Relaxed structures: CrIr7

In CrIr7, one Cr atom in 4 was replaced by Co or Ni. All runs used one cell of 32 atoms, in which the atoms and the lattice relaxed.

CrIr7 (Fm-3m), spin-polarized, relaxed in r2SCAN:
{"group": "Fm-3m", "cell": {"a": 7.66}, "sites": [["Cr", "4a", 0, 0, 0], ["Ir", "4b", 0, 0, 0.5], ["Ir", "24d", 0, 0.25, 0.25]]}

CrIr7 (Fm-3m), spin-polarized, relaxed in r2SCAN+rVV10:
{"group": "Fm-3m", "cell": {"a": 7.637}, "sites": [["Cr", "4a", 0, 0, 0], ["Ir", "4b", 0, 0, 0.5], ["Ir", "24d", 0, 0.25, 0.25]]}

Co substituting for Cr in CrIr7 (Fm-3m), 1 in 4, spin-polarized, relaxed in r2SCAN:
{"group": "Pm-3m", "cell": {"a": 7.652}, "sites": [["Co", "1a", 0, 0, 0], ["Cr", "3c", 0, 0.5, 0.5], ["Ir", "1b", 0.5, 0.5, 0.5], ["Ir", "3d", 0, 0, 0.5], ["Ir", "12i", 0, 0.2508, 0.2508], ["Ir", "12j", 0.25, 0.25, 0.5]]}

Co substituting for Cr in CrIr7 (Fm-3m), 1 in 4, spin-polarized, relaxed in PBEsol:
{"group": "Pm-3m", "cell": {"a": 7.604}, "sites": [["Co", "1a", 0, 0, 0], ["Cr", "3c", 0, 0.5, 0.5], ["Ir", "1b", 0.5, 0.5, 0.5], ["Ir", "3d", 0, 0, 0.5], ["Ir", "12i", 0, 0.251, 0.251], ["Ir", "12j", 0.2502, 0.2502, 0.5]]}

Co substituting for Cr in CrIr7 (Fm-3m), 1 in 4, spin-polarized, relaxed in r2SCAN+rVV10:
{"group": "Pm-3m", "cell": {"a": 7.629}, "sites": [["Co", "1a", 0, 0, 0], ["Cr", "3c", 0, 0.5, 0.5], ["Ir", "1b", 0.5, 0.5, 0.5], ["Ir", "3d", 0, 0, 0.5], ["Ir", "12i", 0, 0.2507, 0.2507], ["Ir", "12j", 0.25, 0.25, 0.5]]}

Co substituting for Cr in CrIr7 (Fm-3m), 1 in 4, spin-polarized, relaxed in HSE06:
{"group": "Pm-3m", "cell": {"a": 7.628}, "sites": [["Co", "1a", 0, 0, 0], ["Cr", "3c", 0, 0.5, 0.5], ["Ir", "1b", 0.5, 0.5, 0.5], ["Ir", "3d", 0, 0, 0.5], ["Ir", "12i", 0, 0.2511, 0.2511], ["Ir", "12j", 0.25, 0.25, 0.5]]}

Ni substituting for Cr in CrIr7 (Fm-3m), 1 in 4, spin-polarized, relaxed in r2SCAN (doubtful):
{"group": "Pm-3m", "cell": {"a": 7.651}, "sites": [["Cr", "3c", 0, 0.5, 0.5], ["Ir", "1b", 0.5, 0.5, 0.5], ["Ir", "3d", 0, 0, 0.5], ["Ir", "12i", 0, 0.2501, 0.2501], ["Ir", "12j", 0.2499, 0.2499, 0.5], ["Ni", "1a", 0, 0, 0]]}

Ni substituting for Cr in CrIr7 (Fm-3m), 1 in 4, spin-polarized, relaxed in PBEsol:
{"group": "Pm-3m", "cell": {"a": 7.605}, "sites": [["Cr", "3c", 0, 0.5, 0.5], ["Ir", "1b", 0.5, 0.5, 0.5], ["Ir", "3d", 0, 0, 0.5], ["Ir", "12i", 0, 0.2516, 0.2516], ["Ir", "12j", 0.2503, 0.2503, 0.5], ["Ni", "1a", 0, 0, 0]]}

Ni substituting for Cr in CrIr7 (Fm-3m), 1 in 4, spin-polarized, relaxed in r2SCAN+rVV10 (doubtful):
{"group": "Pm-3m", "cell": {"a": 7.628}, "sites": [["Cr", "3c", 0, 0.5, 0.5], ["Ir", "1b", 0.5, 0.5, 0.5], ["Ir", "3d", 0, 0, 0.5], ["Ir", "12i", 0, 0.2501, 0.2501], ["Ir", "12j", 0.25, 0.25, 0.5], ["Ni", "1a", 0, 0, 0]]}
